Relaxed structures: BaMn2Sn2

In BaMn2Sn2, every Sn atom was replaced by In or Pb. Each began in the structure of BaMn2Sn2, and the atoms and the lattice relaxed within its symmetry.

BaMn2Sn2 (I4/mmm), spin-polarized, relaxed in PBEsol (our DFT code):
{"group": "I4/mmm", "cell": {"a": 4.606, "c": 11.485}, "sites": [["Ba", "2a", 0, 0, 0], ["Mn", "4d", 0, 0.5, 0.25], ["Sn", "4e", 0, 0, 0.3694]]}

BaMn2Sn2 (I4/mmm), spin-polarized, relaxed in vdW-DF-cx (VASP):
{"group": "I4/mmm", "cell": {"a": 4.616, "c": 11.503}, "sites": [["Ba", "2a", 0, 0, 0], ["Mn", "4d", 0, 0.5, 0.25], ["Sn", "4e", 0, 0, 0.3696]]}

BaMn2In2 (I4/mmm), spin-polarized, relaxed in vdW-DF-cx (VASP):
{"group": "I4/mmm", "cell": {"a": 4.509, "c": 12.305}, "sites": [["Ba", "2a", 0, 0, 0], ["In", "4e", 0, 0, 0.3789], ["Mn", "4d", 0, 0.5, 0.25]]}

BaMn2In2 (I4/mmm), spin-polarized, relaxed in r2SCAN (VASP):
{"group": "I4/mmm", "cell": {"a": 4.713, "c": 12.28}, "sites": [["Ba", "2a", 0, 0, 0], ["In", "4e", 0, 0, 0.3796], ["Mn", "4d", 0, 0.5, 0.25]]}

BaMn2Pb2 (I4/mmm), spin-polarized, relaxed in vdW-DF-cx (VASP):
{"group": "I4/mmm", "cell": {"a": 4.694, "c": 11.887}, "sites": [["Ba", "2a", 0, 0, 0], ["Mn", "4d", 0, 0.5, 0.25], ["Pb", "4e", 0, 0, 0.3689]]}

BaMn2Pb2 (I4/mmm), spin-polarized, relaxed in r2SCAN (VASP):
{"group": "I4/mmm", "cell": {"a": 4.82, "c": 12.164}, "sites": [["Ba", "2a", 0, 0, 0], ["Mn", "4d", 0, 0.5, 0.25], ["Pb", "4e", 0, 0, 0.3716]]}

BaMn2Pb2 (I4/mmm), held on the lattice of BaMn2Sn2, spin-polarized, relaxed in PBEsol (our DFT code):
{"group": "I4/mmm", "cell": {"a": 4.605, "c": 11.497}, "sites": [["Ba", "2a", 0, 0, 0], ["Mn", "4d", 0, 0.5, 0.25], ["Pb", "4e", 0, 0, 0.3693]]}

BaMn2Pb2 (I4/mmm), held on the lattice of BaMn2Sn2, spin-polarized, relaxed in vdW-DF-cx (VASP):
{"group": "I4/mmm", "cell": {"a": 4.617, "c": 11.505}, "sites": [["Ba", "2a", 0, 0, 0], ["Mn", "4d", 0, 0.5, 0.25], ["Pb", "4e", 0, 0, 0.3693]]}

BaMn2Pb2 (I4/mmm), held on the lattice of BaMn2Sn2, spin-polarized, relaxed in r2SCAN (VASP):
{"group": "I4/mmm", "cell": {"a": 4.752, "c": 11.772}, "sites": [["Ba", "2a", 0, 0, 0], ["Mn", "4d", 0, 0.5, 0.25], ["Pb", "4e", 0, 0, 0.3716]]}
